Relaxed structures: C24H15AsF6O8S8

In C24H15AsF6O8S8, every As atom was replaced by N, P or Bi. Each began in the structure of C24H15AsF6O8S8, and the atoms and the lattice relaxed within its symmetry.

C24H15AsF6O8S8 (P-1), relaxed in rVV10 (our DFT code):
{"group": "P-1", "cell": {"a": 7.113, "b": 10.225, "c": 10.757, "alpha": 66.4, "beta": 85.51, "gamma": 79.64}, "sites": [["As", "1a", 0, 0, 0], ["C", "2i", 0.0932, 0.4088, 0.2072], ["C", "2i", 0.1185, 0.2646, 0.2191], ["C", "2i", 0.1319, 0.4358, 0.3236], ["C", "2i", 0.1793, 0.1523, 0.3428], ["C", "2i", 0.1868, 0.3242, 0.4472], ["C", "2i", 0.2103, 0.1815, 0.4566], ["C", "2i", 0.2735, 0.9025, 0.5412], ["C", "2i", 0.3184, 0.7553, 0.6193], ["C", "2i", 0.3792, 0.4791, 0.7023], ["C", "2i", 0.4133, 0.5065, 0.8119], ["C", "2i", 0.4189, 0.263, 0.9468], ["C", "2i", 0.4919, 0.2342, 0.8225], ["F", "2i", 0.0481, 0.1461, 0.8466], ["F", "2i", 0.1523, 0.8757, 0.9444], ["F", "2i", 0.199, 0.0214, 0.0772], ["H", "1c", 0, 0.5, 0], ["H", "2i", 0.0604, 0.638, 0.2197], ["H", "2i", 0.0864, 0.2411, 0.1337], ["H", "2i", 0.205, 0.3474, 0.5354], ["H", "2i", 0.2636, 0.268, 0.9565], ["H", "2i", 0.3544, 0.7634, 0.1933], ["H", "2i", 0.4593, 0.1312, 0.8286], ["H", "2i", 0.4906, 0.1816, 0.0386], ["O", "2i", 0.0322, 0.5244, 0.0976], ["O", "2i", 0.1082, 0.5752, 0.3117], ["O", "2i", 0.3925, 0.3451, 0.7016], ["O", "2i", 0.4619, 0.4022, 0.9363], ["S", "2i", 0.2205, 0.9684, 0.3688], ["S", "2i", 0.2604, 0.032, 0.6097], ["S", "2i", 0.3102, 0.6271, 0.5521], ["S", "2i", 0.3801, 0.6881, 0.7902]]}

C24H15NF6O8S8 (P-1), unstable to distortion according to a learned potential, relaxed in rVV10 (our DFT code):
{"group": "P-1", "cell": {"a": 7.338, "b": 9.606, "c": 10.319, "alpha": 67.57, "beta": 80.07, "gamma": 77.61}, "sites": [["C", "2i", 0.1021, 0.4299, 0.2011], ["C", "2i", 0.1177, 0.2731, 0.225], ["C", "2i", 0.1418, 0.4746, 0.3127], ["C", "2i", 0.1769, 0.1643, 0.3511], ["C", "2i", 0.1873, 0.3626, 0.4422], ["C", "2i", 0.2076, 0.2079, 0.4623], ["C", "2i", 0.27, 0.9157, 0.5588], ["C", "2i", 0.3141, 0.7588, 0.6401], ["C", "2i", 0.38, 0.4673, 0.7128], ["C", "2i", 0.4012, 0.4985, 0.8293], ["C", "2i", 0.4034, 0.2387, 0.963], ["C", "2i", 0.4868, 0.2049, 0.8328], ["F", "2i", 0.0736, 0.1807, 0.8662], ["F", "2i", 0.1324, 0.0122, 0.1332], ["F", "2i", 0.2132, 0.8952, 0.9337], ["H", "1c", 0, 0.5, 0], ["H", "2i", 0.0585, 0.702, 0.2095], ["H", "2i", 0.0849, 0.2349, 0.1461], ["H", "2i", 0.2015, 0.3961, 0.5288], ["H", "2i", 0.2518, 0.2419, 0.9771], ["H", "2i", 0.3602, 0.8042, 0.1841], ["H", "2i", 0.4406, 0.1019, 0.8375], ["H", "2i", 0.4731, 0.1557, 0.0537], ["N", "1a", 0, 0, 0], ["O", "2i", 0.0524, 0.5391, 0.0843], ["O", "2i", 0.133, 0.6206, 0.2941], ["O", "2i", 0.4061, 0.3278, 0.7065], ["O", "2i", 0.4407, 0.3894, 0.9529], ["S", "2i", 0.2162, 0.9683, 0.3867], ["S", "2i", 0.2583, 0.0612, 0.6206], ["S", "2i", 0.3178, 0.6245, 0.5651], ["S", "2i", 0.3592, 0.689, 0.814]]}

C24H15NF6O8S8 (P-1), unstable to distortion according to a learned potential, relaxed in LDA (CP2K):
{"group": "P-1", "cell": {"a": 7.049, "b": 9.386, "c": 10.117, "alpha": 68.89, "beta": 79.92, "gamma": 76.14}, "sites": [["C", "2i", 0.105, 0.4285, 0.2021], ["C", "2i", 0.1165, 0.2706, 0.2265], ["C", "2i", 0.1454, 0.476, 0.3136], ["C", "2i", 0.1755, 0.1619, 0.3533], ["C", "2i", 0.187, 0.3647, 0.4447], ["C", "2i", 0.2069, 0.208, 0.4649], ["C", "2i", 0.27, 0.9144, 0.5603], ["C", "2i", 0.316, 0.7561, 0.6421], ["C", "2i", 0.3826, 0.4626, 0.7145], ["C", "2i", 0.3923, 0.2432, 0.9648], ["C", "2i", 0.403, 0.4977, 0.8315], ["C", "2i", 0.4803, 0.1978, 0.8382], ["F", "2i", 0.0602, 0.1829, 0.876], ["F", "2i", 0.1223, 0.0149, 0.1351], ["F", "2i", 0.2264, 0.9064, 0.9314], ["H", "1c", 0, 0.5, 0], ["H", "2i", 0.0635, 0.7081, 0.2016], ["H", "2i", 0.0823, 0.2286, 0.1471], ["H", "2i", 0.1997, 0.401, 0.5329], ["H", "2i", 0.2321, 0.2573, 0.9729], ["H", "2i", 0.358, 0.8257, 0.1726], ["H", "2i", 0.4221, 0.0957, 0.8454], ["H", "2i", 0.455, 0.1557, 0.0602], ["N", "1a", 0, 0, 0], ["O", "2i", 0.0584, 0.538, 0.0842], ["O", "2i", 0.1397, 0.623, 0.2925], ["O", "2i", 0.4092, 0.3202, 0.7094], ["O", "2i", 0.4411, 0.3891, 0.9552], ["S", "2i", 0.2139, 0.9642, 0.3888], ["S", "2i", 0.2575, 0.0625, 0.6229], ["S", "2i", 0.3212, 0.6189, 0.5663], ["S", "2i", 0.3598, 0.6903, 0.8163]]}

C24H15PF6O8S8 (P-1), relaxed in r2SCAN+D3(BJ) (our DFT code):
{"group": "P-1", "cell": {"a": 7.101, "b": 9.995, "c": 10.805, "alpha": 66.47, "beta": 85.6, "gamma": 79.64}, "sites": [["C", "2i", 0.0906, 0.4104, 0.2039], ["C", "2i", 0.1154, 0.2632, 0.2177], ["C", "2i", 0.1294, 0.4405, 0.3177], ["C", "2i", 0.1767, 0.1506, 0.3408], ["C", "2i", 0.1853, 0.3287, 0.4404], ["C", "2i", 0.2089, 0.1828, 0.4519], ["C", "2i", 0.2719, 0.8996, 0.5386], ["C", "2i", 0.3184, 0.7504, 0.6182], ["C", "2i", 0.3808, 0.4695, 0.7066], ["C", "2i", 0.4134, 0.5017, 0.813], ["C", "2i", 0.4182, 0.2577, 0.9508], ["C", "2i", 0.4928, 0.2237, 0.8305], ["F", "2i", 0.049, 0.1341, 0.8623], ["F", "2i", 0.1467, 0.8837, 0.9555], ["F", "2i", 0.1727, 0.0227, 0.0756], ["H", "1c", 0, 0.5, 0], ["H", "2i", 0.0585, 0.6437, 0.2118], ["H", "2i", 0.0822, 0.2375, 0.1346], ["H", "2i", 0.2036, 0.3538, 0.5267], ["H", "2i", 0.2637, 0.2629, 0.9592], ["H", "2i", 0.3543, 0.7741, 0.1842], ["H", "2i", 0.4613, 0.1176, 0.84], ["H", "2i", 0.4883, 0.1769, 0.0429], ["O", "2i", 0.0303, 0.5262, 0.0953], ["O", "2i", 0.1044, 0.5824, 0.3031], ["O", "2i", 0.3952, 0.3323, 0.7096], ["O", "2i", 0.4606, 0.3995, 0.9369], ["P", "1a", 0, 0, 0], ["S", "2i", 0.2152, 0.9635, 0.3697], ["S", "2i", 0.2624, 0.0328, 0.6033], ["S", "2i", 0.3136, 0.6165, 0.5562], ["S", "2i", 0.3792, 0.6873, 0.7862]]}

C24H15PF6O8S8 (P-1), relaxed in LDA (CP2K):
{"group": "P-1", "cell": {"a": 6.849, "b": 9.798, "c": 10.536, "alpha": 67.88, "beta": 85.3, "gamma": 79.32}, "sites": [["C", "2i", 0.0887, 0.4093, 0.2082], ["C", "2i", 0.1141, 0.2608, 0.2203], ["C", "2i", 0.1259, 0.442, 0.3239], ["C", "2i", 0.1765, 0.1487, 0.3442], ["C", "2i", 0.1808, 0.331, 0.4479], ["C", "2i", 0.2071, 0.1833, 0.4576], ["C", "2i", 0.2751, 0.8986, 0.5418], ["C", "2i", 0.3245, 0.7486, 0.621], ["C", "2i", 0.3859, 0.4667, 0.7075], ["C", "2i", 0.413, 0.2572, 0.953], ["C", "2i", 0.4164, 0.5009, 0.8168], ["C", "2i", 0.4954, 0.2197, 0.8319], ["F", "2i", 0.0482, 0.1389, 0.8639], ["F", "2i", 0.1599, 0.8868, 0.9501], ["F", "2i", 0.173, 0.0255, 0.0809], ["H", "1c", 0, 0.5, 0], ["H", "2i", 0.0528, 0.6441, 0.2111], ["H", "2i", 0.0805, 0.2332, 0.1344], ["H", "2i", 0.1953, 0.3577, 0.5379], ["H", "2i", 0.2507, 0.2652, 0.9583], ["H", "2i", 0.3437, 0.7802, 0.18], ["H", "2i", 0.4643, 0.1106, 0.8401], ["H", "2i", 0.48, 0.1742, 0.0485], ["O", "2i", 0.0277, 0.5267, 0.0991], ["O", "2i", 0.0978, 0.5868, 0.3072], ["O", "2i", 0.4, 0.3274, 0.7092], ["O", "2i", 0.4587, 0.3984, 0.9425], ["P", "1a", 0, 0, 0], ["S", "2i", 0.2185, 0.96, 0.3709], ["S", "2i", 0.2581, 0.0342, 0.6103], ["S", "2i", 0.3218, 0.6127, 0.5554], ["S", "2i", 0.3843, 0.6882, 0.7912]]}

C24H15BiF6O8S8 (P-1), relaxed in rVV10 (our DFT code):
{"group": "P-1", "cell": {"a": 7.259, "b": 10.466, "c": 10.467, "alpha": 65.79, "beta": 81.01, "gamma": 77.14}, "sites": [["Bi", "1a", 0, 0, 0], ["C", "2i", 0.1058, 0.4149, 0.2071], ["C", "2i", 0.1288, 0.2713, 0.223], ["C", "2i", 0.1457, 0.4437, 0.3245], ["C", "2i", 0.1855, 0.1611, 0.3489], ["C", "2i", 0.1948, 0.332, 0.4511], ["C", "2i", 0.2144, 0.1914, 0.4645], ["C", "2i", 0.2705, 0.9203, 0.5584], ["C", "2i", 0.3087, 0.7713, 0.6367], ["C", "2i", 0.3723, 0.5035, 0.6914], ["C", "2i", 0.4026, 0.517, 0.8123], ["C", "2i", 0.4067, 0.2717, 0.9315], ["C", "2i", 0.4854, 0.2564, 0.7959], ["F", "2i", 0.0712, 0.2088, 0.8213], ["F", "2i", 0.1993, 0.028, 0.1317], ["F", "2i", 0.2505, 0.8882, 0.9002], ["H", "1c", 0, 0.5, 0], ["H", "2i", 0.0541, 0.658, 0.2413], ["H", "2i", 0.1024, 0.2454, 0.1377], ["H", "2i", 0.2129, 0.3557, 0.5398], ["H", "2i", 0.2528, 0.2787, 0.944], ["H", "2i", 0.3611, 0.7468, 0.2225], ["H", "2i", 0.447, 0.1629, 0.7919], ["H", "2i", 0.4777, 0.1857, 0.0202], ["O", "2i", 0.0498, 0.5244, 0.0929], ["O", "2i", 0.1375, 0.5757, 0.3161], ["O", "2i", 0.3964, 0.3801, 0.6755], ["O", "2i", 0.4479, 0.4051, 0.9315], ["S", "2i", 0.2255, 0.9797, 0.382], ["S", "2i", 0.2647, 0.0489, 0.622], ["S", "2i", 0.2979, 0.6604, 0.5531], ["S", "2i", 0.3675, 0.6878, 0.8092]]}

C24H15BiF6O8S8 (P-1), relaxed in r2SCAN+D3(BJ) (our DFT code):
{"group": "P-1", "cell": {"a": 7.298, "b": 10.336, "c": 10.452, "alpha": 65.64, "beta": 81.07, "gamma": 77.35}, "sites": [["Bi", "1a", 0, 0, 0], ["C", "2i", 0.1009, 0.4153, 0.2062], ["C", "2i", 0.1219, 0.2706, 0.2232], ["C", "2i", 0.1433, 0.4452, 0.3217], ["C", "2i", 0.1814, 0.16, 0.3479], ["C", "2i", 0.1957, 0.333, 0.4473], ["C", "2i", 0.2149, 0.1913, 0.4615], ["C", "2i", 0.2711, 0.9189, 0.555], ["C", "2i", 0.3119, 0.7688, 0.6341], ["C", "2i", 0.3731, 0.4988, 0.6955], ["C", "2i", 0.4046, 0.5158, 0.8138], ["C", "2i", 0.4056, 0.2716, 0.9377], ["C", "2i", 0.4824, 0.2521, 0.8045], ["F", "2i", 0.0713, 0.2106, 0.8245], ["F", "2i", 0.1902, 0.0297, 0.1329], ["F", "2i", 0.2479, 0.8902, 0.9035], ["H", "1c", 0, 0.5, 0], ["H", "2i", 0.0495, 0.6604, 0.2383], ["H", "2i", 0.0919, 0.2442, 0.1396], ["H", "2i", 0.2165, 0.3569, 0.5348], ["H", "2i", 0.2536, 0.28, 0.9496], ["H", "2i", 0.366, 0.7515, 0.2142], ["H", "2i", 0.4434, 0.1566, 0.8045], ["H", "2i", 0.4743, 0.186, 0.0271], ["O", "2i", 0.0448, 0.5245, 0.0932], ["O", "2i", 0.1342, 0.5776, 0.3118], ["O", "2i", 0.3949, 0.3734, 0.684], ["O", "2i", 0.4491, 0.4059, 0.9335], ["S", "2i", 0.219, 0.9778, 0.3822], ["S", "2i", 0.2709, 0.0479, 0.6165], ["S", "2i", 0.3012, 0.6544, 0.5554], ["S", "2i", 0.372, 0.6892, 0.8045]]}

C24H15BiF6O8S8 (P-1), relaxed in LDA (CP2K):
{"group": "P-1", "cell": {"a": 7.013, "b": 10.224, "c": 10.333, "alpha": 66.16, "beta": 76.24, "gamma": 79.47}, "sites": [["Bi", "1a", 0, 0, 0], ["C", "2i", 0.1068, 0.2064, 0.4177], ["C", "2i", 0.1302, 0.2225, 0.2737], ["C", "2i", 0.1465, 0.3236, 0.4484], ["C", "2i", 0.1858, 0.3498, 0.1639], ["C", "2i", 0.1952, 0.4515, 0.3373], ["C", "2i", 0.2139, 0.4657, 0.196], ["C", "2i", 0.269, 0.5615, 0.926], ["C", "2i", 0.3061, 0.6405, 0.7762], ["C", "2i", 0.3689, 0.6895, 0.5103], ["C", "2i", 0.3995, 0.8128, 0.5218], ["C", "2i", 0.4048, 0.9278, 0.2778], ["C", "2i", 0.486, 0.788, 0.2646], ["F", "2i", 0.0755, 0.8251, 0.2104], ["F", "2i", 0.1802, 0.141, 0.0322], ["F", "2i", 0.2696, 0.8946, 0.897], ["H", "1b", 0, 0, 0.5], ["H", "2i", 0.0474, 0.2364, 0.6655], ["H", "2i", 0.1043, 0.1361, 0.2456], ["H", "2i", 0.2142, 0.5415, 0.3626], ["H", "2i", 0.2442, 0.9421, 0.2839], ["H", "2i", 0.3539, 0.2332, 0.7381], ["H", "2i", 0.4486, 0.7842, 0.1687], ["H", "2i", 0.4789, 0.0165, 0.188], ["O", "2i", 0.0501, 0.0916, 0.5269], ["O", "2i", 0.1373, 0.3126, 0.5813], ["O", "2i", 0.3936, 0.6711, 0.3873], ["O", "2i", 0.445, 0.9312, 0.4085], ["S", "2i", 0.2257, 0.3842, 0.9822], ["S", "2i", 0.2617, 0.625, 0.0557], ["S", "2i", 0.2922, 0.5536, 0.6681], ["S", "2i", 0.3654, 0.8136, 0.6915]]}
